Tetragonal Os2WMoO12 from first principles

Os2WMoO12 was modelled from W3MoO12 (P4; itself made from WO3 by substitution) by replacing 66.7% of the W by Os in an ordered pattern.

Method
We optimised the atoms and lattice with plane-wave PBE in VASP, keeping the symmetry. For comparison we relaxed it with the machine-learned potential SevenNet-l3i5.

Computing times, on virtual CPUs of a shared server
Method | k-points | One run
PBE (VASP) | 6×6×4 | 3.3 min on 4 CPUs
SevenNet-l3i5 | n/a | 1.3 s on 1 CPU
One run is the wall time to compute the 16-atom cell from scratch, at fixed geometry with those k-points, plus any analysis of its bands, orbitals and charges, which differs between methods.

The density of states is a broadened average over interpolated bands, and can be 20% or more from the value at the Fermi level itself. The orbitals' densities at the program's own Fermi level add up to more than the PBE density of states. Two such values in three are over 10% too low, and some by half.

Properties
Formation energy (eV/atom): PBE gives −1.513
Volume per atom (Å³): PBE gives 13.69, SevenNet-l3i5 gives 13.85
Bulk modulus (GPa): SevenNet-l3i5 gives 214
Density of states within 0.4 eV of E_F (states/eV per atom): PBE gives 0.31

It has no band gap in PBE, and the states at the Fermi level are mainly Os d and O p.

Stability
At 0 K, SevenNet-l3i5 finds no imaginary vibration in a supercell of 64 atoms.

Structure
The crystal is tetragonal (P4/mmm). Its primitive cell in POSCAR format:
Os2WMoO12
1.0
0 3.7985 -3.7985
0 3.7985 3.7985
7.5916 0 0
O Mo Os W
12 1 2 1
Direct
0.2484 0.7516 0.75
0.7483 0.2517 0.25
0.2517 0.2517 0.25
0.2517 0.7483 0.25
0.7516 0.7516 0.75
0.7516 0.2484 0.75
0.2484 0.2484 0.75
0.7483 0.7483 0.25
0 0 0.9977
0.5 0.5 0.4985
0 0 0.5023
0.5 0.5 0.0015
0 0 0.25
0 0 0.75
0.5 0.5 0.25
0.5 0.5 0.75